Relaxed structures: AlSnS2

In AlSnS2, a fraction x of the S atoms was replaced by Se. Every composition used one cell of 8 atoms with 4 of these sites, and the atoms and the lattice relaxed.

AlSnS2 (I4/mcm), relaxed in PBEsol (our DFT code):
{"group": "I4/mcm", "cell": {"a": 7.791, "c": 6.055}, "sites": [["Al", "4b", 0, 0.5, 0.25], ["S", "8h", 0.1553, 0.3447, 0.5], ["Sn", "4c", 0, 0, 0]]}

AlSnS2 (I4/mcm), relaxed in AM05 (VASP):
{"group": "I4/mcm", "cell": {"a": 7.844, "c": 6.063}, "sites": [["Al", "4b", 0, 0.5, 0.25], ["S", "8h", 0.154, 0.346, 0.5], ["Sn", "4c", 0, 0, 0]]}

AlSnS2 (I4/mcm), relaxed in TM (VASP):
{"group": "I4/mcm", "cell": {"a": 7.809, "c": 6.017}, "sites": [["Al", "4b", 0, 0.5, 0.25], ["S", "8h", 0.1547, 0.3453, 0.5], ["Sn", "4c", 0, 0, 0]]}

AlSnS2 (I4/mcm), relaxed in HSE06 (our DFT code):
{"group": "I4/mcm", "cell": {"a": 7.883, "c": 6.167}, "sites": [["Al", "4b", 0, 0.5, 0.25], ["S", "8h", 0.1509, 0.3491, 0.5], ["Sn", "4c", 0, 0, 0]]}

Al2Sn2SeS3 (Fmm2), relaxed in PBEsol (our DFT code):
{"group": "Fmm2", "cell": {"a": 6.096, "b": 11.545, "c": 10.709}, "sites": [["Al", "8d", 0.2472, 0, 0.4969], ["S", "4a", 0, 0, 0.8405], ["S", "8c", 0, 0.1489, 0.4969], ["Se", "4a", 0, 0, 0.1711], ["Sn", "8c", 0, 0.2464, 0.7503]]}

Al2Sn2SeS3 (Fmm2), relaxed in AM05 (VASP):
{"group": "Fmm2", "cell": {"a": 6.105, "b": 11.592, "c": 10.808}, "sites": [["Al", "8d", 0.2469, 0, 0.4967], ["S", "4a", 0, 0, 0.8423], ["S", "8c", 0, 0.1481, 0.4966], ["Se", "4a", 0, 0, 0.1694], ["Sn", "8c", 0, 0.2474, 0.7509]]}

Al2Sn2SeS3 (Fmm2), relaxed in TM (VASP):
{"group": "Fmm2", "cell": {"a": 6.061, "b": 11.561, "c": 10.737}, "sites": [["Al", "8d", 0.2472, 0, 0.4977], ["S", "4a", 0, 0, 0.842], ["S", "8c", 0, 0.1485, 0.4967], ["Se", "4a", 0, 0, 0.171], ["Sn", "8c", 0, 0.2449, 0.7491]]}

Al2Sn2SeS3 (Fmm2), relaxed in HSE06 (our DFT code):
{"group": "Fmm2", "cell": {"a": 6.204, "b": 11.403, "c": 11.146}, "sites": [["Al", "8d", 0.2457, 0, 0.4967], ["S", "4a", 0, 0, 0.8499], ["S", "8c", 0, 0.1486, 0.4946], ["Se", "4a", 0, 0, 0.162], ["Sn", "8c", 0, 0.2468, 0.7529]]}

AlSnSeS (Ima2), relaxed in PBEsol (our DFT code):
{"group": "Ima2", "cell": {"a": 6.114, "b": 7.976, "c": 7.932}, "sites": [["Al", "4a", 0, 0, 0.7458], ["S", "4b", 0.25, 0.1476, 0.5932], ["Se", "4b", 0.25, 0.669, 0.4117], ["Sn", "4b", 0.25, 0.0102, 0.2494]]}

AlSnSeS (Ima2), relaxed in AM05 (VASP):
{"group": "Ima2", "cell": {"a": 6.125, "b": 8.033, "c": 7.985}, "sites": [["Al", "4a", 0, 0, 0.7452], ["S", "4b", 0.25, 0.1464, 0.5945], ["Se", "4b", 0.25, 0.6674, 0.4103], ["Sn", "4b", 0.25, 0.0079, 0.25]]}

AlSnSeS (Ima2), relaxed in TM (VASP):
{"group": "Ima2", "cell": {"a": 6.073, "b": 8.011, "c": 7.916}, "sites": [["Al", "4a", 0, 0, 0.7478], ["S", "4b", 0.25, 0.1455, 0.5944], ["Se", "4b", 0.25, 0.6705, 0.4117], ["Sn", "4b", 0.25, 0.0119, 0.2461]]}

AlSnSeS (Ima2), relaxed in HSE06 (our DFT code):
{"group": "Ima2", "cell": {"a": 6.231, "b": 8.078, "c": 8.035}, "sites": [["Al", "4a", 0, 0, 0.7446], ["S", "4b", 0.25, 0.1417, 0.5964], ["Se", "4b", 0.25, 0.6646, 0.406], ["Sn", "4b", 0.25, 0.0078, 0.2531]]}

Al2Sn2Se3S (Fmm2), relaxed in PBEsol (our DFT code):
{"group": "Fmm2", "cell": {"a": 6.166, "b": 10.958, "c": 11.741}, "sites": [["Al", "8d", 0.2471, 0, 0.4988], ["S", "4a", 0, 0, 0.3545], ["Se", "4a", 0, 0, 0.6599], ["Se", "8c", 0, 0.1683, 0.9947], ["Sn", "8c", 0, 0.2424, 0.2493]]}

Al2Sn2Se3S (Fmm2), relaxed in AM05 (VASP):
{"group": "Fmm2", "cell": {"a": 6.179, "b": 11.055, "c": 11.79}, "sites": [["Al", "8d", 0.2468, 0, 0.4983], ["S", "4a", 0, 0, 0.3549], ["Se", "4a", 0, 0, 0.6587], ["Se", "8c", 0, 0.1666, 0.9953], ["Sn", "8c", 0, 0.2437, 0.2496]]}

Al2Sn2Se3S (Fmm2), relaxed in HSE06 (our DFT code):
{"group": "Fmm2", "cell": {"a": 6.28, "b": 11.227, "c": 11.754}, "sites": [["Al", "8d", 0.2463, 0, 0.498], ["S", "4a", 0, 0, 0.3567], ["Se", "4a", 0, 0, 0.657], ["Se", "8c", 0, 0.1614, 0.9945], ["Sn", "8c", 0, 0.2443, 0.2507]]}

AlSnSe2 (I4/mcm), relaxed in PBEsol (our DFT code):
{"group": "I4/mcm", "cell": {"a": 8.113, "c": 6.196}, "sites": [["Al", "4b", 0, 0.5, 0.25], ["Se", "8h", 0.1621, 0.3379, 0.5], ["Sn", "4c", 0, 0, 0]]}

AlSnSe2 (I4/mcm), relaxed in AM05 (VASP):
{"group": "I4/mcm", "cell": {"a": 8.165, "c": 6.21}, "sites": [["Al", "4b", 0, 0.5, 0.25], ["Se", "8h", 0.1608, 0.3392, 0.5], ["Sn", "4c", 0, 0, 0]]}

AlSnSe2 (I4/mcm), relaxed in TM (VASP):
{"group": "I4/mcm", "cell": {"a": 8.128, "c": 6.163}, "sites": [["Al", "4b", 0, 0.5, 0.25], ["Se", "8h", 0.1614, 0.3386, 0.5], ["Sn", "4c", 0, 0, 0]]}

AlSnSe2 (I4/mcm), relaxed in HSE06 (our DFT code):
{"group": "I4/mcm", "cell": {"a": 8.21, "c": 6.326}, "sites": [["Al", "4b", 0, 0.5, 0.25], ["Se", "8h", 0.1571, 0.3429, 0.5], ["Sn", "4c", 0, 0, 0]]}
